Relaxed structures: MgZnGe2O4

The Mg and Ge atoms of MgZnGe2O4 were arranged in different patterns on the sites that they share. All patterns used one cell of 16 atoms with 6 of these sites, and the atoms and the lattice relaxed.

MgZnGe2O4 (Pm), Pm order with 50% unlike pairs, relaxed in r2SCAN (VASP):
{"group": "Pm", "cell": {"a": 5.317, "b": 3.132, "c": 6.942, "beta": 93.91}, "sites": [["Ge", "1a", 0.8511, 0, 0.4031], ["Ge", "1b", 0.8902, 0.5, 0.9695], ["Mg", "1a", 0.3607, 0, 0.7511], ["O", "1a", 0.1004, 0, 0.938], ["O", "1a", 0.5567, 0, 0.2515], ["O", "1b", 0.3863, 0.5, 0.6076], ["O", "1b", 0.9901, 0.5, 0.2476], ["Zn", "1b", 0.3646, 0.5, 0.3315]]}

MgZnGe2O4 (Pm), Pm order with 50% unlike pairs, relaxed in PBEsol (VASP):
{"group": "Pm", "cell": {"a": 5.246, "b": 3.139, "c": 6.739, "beta": 91.64}, "sites": [["Ge", "1a", 0.8282, 0, 0.4154], ["Ge", "1b", 0.8828, 0.5, 0.9704], ["Mg", "1a", 0.3878, 0, 0.7583], ["O", "1a", 0.098, 0, 0.9361], ["O", "1a", 0.5512, 0, 0.2392], ["O", "1b", 0.4189, 0.5, 0.6047], ["O", "1b", 0.9806, 0.5, 0.2543], ["Zn", "1b", 0.3525, 0.5, 0.3216]]}

MgZnGe2O4 (Pm), Pm order with 58% unlike pairs, relaxed in r2SCAN (VASP):
{"group": "Pm", "cell": {"a": 5.391, "b": 3.001, "c": 6.826, "beta": 98.71}, "sites": [["Ge", "1a", 0.1383, 0, 0.4228], ["Ge", "1a", 0.6467, 0, 0.7824], ["Mg", "1b", 0.1443, 0.5, 0.0157], ["O", "1a", 0.368, 0, 0.2209], ["O", "1a", 0.9781, 0, 0.8782], ["O", "1b", 0.6531, 0.5, 0.6], ["O", "1b", 0.9612, 0.5, 0.2681], ["Zn", "1b", 0.6102, 0.5, 0.3118]]}

MgZnGe2O4 (Pm), Pm order with 58% unlike pairs, relaxed in PBEsol (VASP):
{"group": "Pm", "cell": {"a": 5.356, "b": 3.01, "c": 6.766, "beta": 98.87}, "sites": [["Ge", "1a", 0.1459, 0, 0.4286], ["Ge", "1a", 0.6406, 0, 0.7859], ["Mg", "1b", 0.1467, 0.5, 0.0138], ["O", "1a", 0.3722, 0, 0.2192], ["O", "1a", 0.9778, 0, 0.8725], ["O", "1b", 0.6367, 0.5, 0.6003], ["O", "1b", 0.9657, 0.5, 0.2696], ["Zn", "1b", 0.6144, 0.5, 0.3103]]}

MgZnGe2O4 (Cm), relaxed in PBEsol (VASP):
{"group": "Cm", "cell": {"a": 11.003, "b": 6.154, "c": 6.08, "beta": 93.89}, "sites": [["Ge", "2a", 0.2506, 0, 0.2113], ["Ge", "2a", 0.4052, 0, 0.5766], ["Ge", "4b", 0.453, 0.2605, 0.0502], ["Mg", "2a", 0.216, 0.5, 0.1508], ["Mg", "2a", 0.3546, 0.5, 0.5904], ["O", "2a", 0.0397, 0.5, 0.0869], ["O", "2a", 0.0808, 0, 0.107], ["O", "2a", 0.236, 0.5, 0.8233], ["O", "2a", 0.2712, 0, 0.7534], ["O", "4b", 0.235, 0.275, 0.3925], ["O", "4b", 0.4785, 0.2646, 0.7268], ["Zn", "4b", 0.1564, 0.2425, 0.6806]]}

MgZnGe2O4 (Pm), Pm order with 42% unlike pairs, relaxed in r2SCAN (VASP):
{"group": "Pm", "cell": {"a": 4.896, "b": 2.926, "c": 7.617, "beta": 93.25}, "sites": [["Ge", "1a", 0.5527, 0, 0.6533], ["Ge", "1b", 0.067, 0.5, 0.0384], ["Mg", "1a", 0.9632, 0, 0.4146], ["O", "1a", 0.3713, 0, 0.4129], ["O", "1a", 0.9272, 0, 0.9251], ["O", "1b", 0.7965, 0.5, 0.5798], ["O", "1b", 0.8599, 0.5, 0.237], ["Zn", "1b", 0.4623, 0.5, 0.2389]]}

MgZnGe2O4 (Pm), Pm order with 42% unlike pairs, relaxed in PBEsol (VASP):
{"group": "Pm", "cell": {"a": 4.9, "b": 2.929, "c": 7.541, "beta": 93.81}, "sites": [["Ge", "1a", 0.5609, 0, 0.6604], ["Ge", "1b", 0.064, 0.5, 0.0352], ["Mg", "1a", 0.9635, 0, 0.4146], ["O", "1a", 0.3715, 0, 0.4138], ["O", "1a", 0.922, 0, 0.9181], ["O", "1b", 0.8024, 0.5, 0.5824], ["O", "1b", 0.8559, 0.5, 0.2344], ["Zn", "1b", 0.4599, 0.5, 0.2411]]}
